Relaxed structures: ZrTiGe2Si2

Films of ZrTiGe2Si2 with (110) faces were cut to different thicknesses. Each has the bulk's composition, and bare surfaces. Indices refer to the conventional cell of the ordered crystal (F222). The in-plane lattice was held at the bulk's, and all atoms relaxed.

ZrTiGe2Si2 (F222), relaxed in PBE (GPAW):
{"group": "F222", "cell": {"a": 5.068, "b": 8.679, "c": 8.936}, "sites": [["Ge", "8f", 0, 0.1607, 0], ["Si", "8i", 0.25, 0.0868, 0.25], ["Ti", "4b", 0, 0, 0.5], ["Zr", "4d", 0.25, 0.25, 0.75]]}

The (110) surface of ZrTiGe2Si2 (F222), 4.4 Å film, relaxed in PBE (GPAW):
12
Lattice="8.9361 0 0 0 5.0248 0 0 0 16.616" pbc="T T F"
Ge 3.751 2.627 6.65
Si 2.797 0.113 6.87
Zr 6.325 3.69 7.063
Ti 0.432 1.17 7.314
Ge 0.08 3.72 7.887
Si 6.72 1.21 7.974
Si 2.252 2.622 8.642
Ge 4.548 0.112 8.729
Ti 4.9 2.662 9.302
Zr 1.857 0.143 9.553
Si 7.265 3.72 9.746
Ge 8.219 1.205 9.966

The (110) surface of ZrTiGe2Si2 (F222), 6.6 Å film, relaxed in PBE (GPAW):
18
Lattice="8.9361 0 0 0 5.0248 0 0 0 18.8041" pbc="T T F"
Ge 4.568 2.43 6.286
Si 2.043 0.425 6.468
Ge 4.276 4.72 7.51
Ge 0.443 3.821 7.731
Si 6.302 1.292 7.762
Si 2.41 2.374 7.968
Ti 8.861 1.282 8.199
Zr 6.795 3.781 8.246
Zr 2.38 0.042 9.402
Ti 4.417 2.555 9.402
Zr 6.795 1.328 10.559
Ti 8.861 3.827 10.605
Si 2.41 2.735 10.837
Si 6.302 3.817 11.042
Ge 0.443 1.289 11.073
Ge 4.276 0.389 11.294
Si 2.043 4.684 12.336
Ge 4.568 2.68 12.518

The (110) surface of ZrTiGe2Si2 (F222), 8.8 Å film, relaxed in PBE (GPAW):
24
Lattice="8.9361 0 0 0 5.0248 0 0 0 20.9922" pbc="T T F"
Si 2.368 0.83 6.494
Ge 4.402 2.332 6.519
Zr 6.614 3.68 7.209
Ti 0.05 1.276 7.435
Ge 4.392 4.959 7.878
Si 2.239 2.545 8.208
Ge 0.075 3.797 8.353
Si 6.633 1.201 8.525
Zr 2.22 0.049 9.465
Ti 4.488 2.518 9.454
Si 6.718 3.829 9.992
Ge 0.015 1.45 10.112
Ge 4.483 4.937 10.88
Si 2.25 2.558 11
Zr 6.688 1.313 11.527
Ti 0.02 3.868 11.538
Si 2.165 0.161 12.467
Ge 4.543 2.59 12.64
Si 6.707 3.842 12.785
Ge 8.86 1.428 13.114
Ti 4.518 0.086 13.557
Zr 2.146 2.707 13.783
Si 6.836 0.532 14.498
Ge 8.87 4.055 14.473
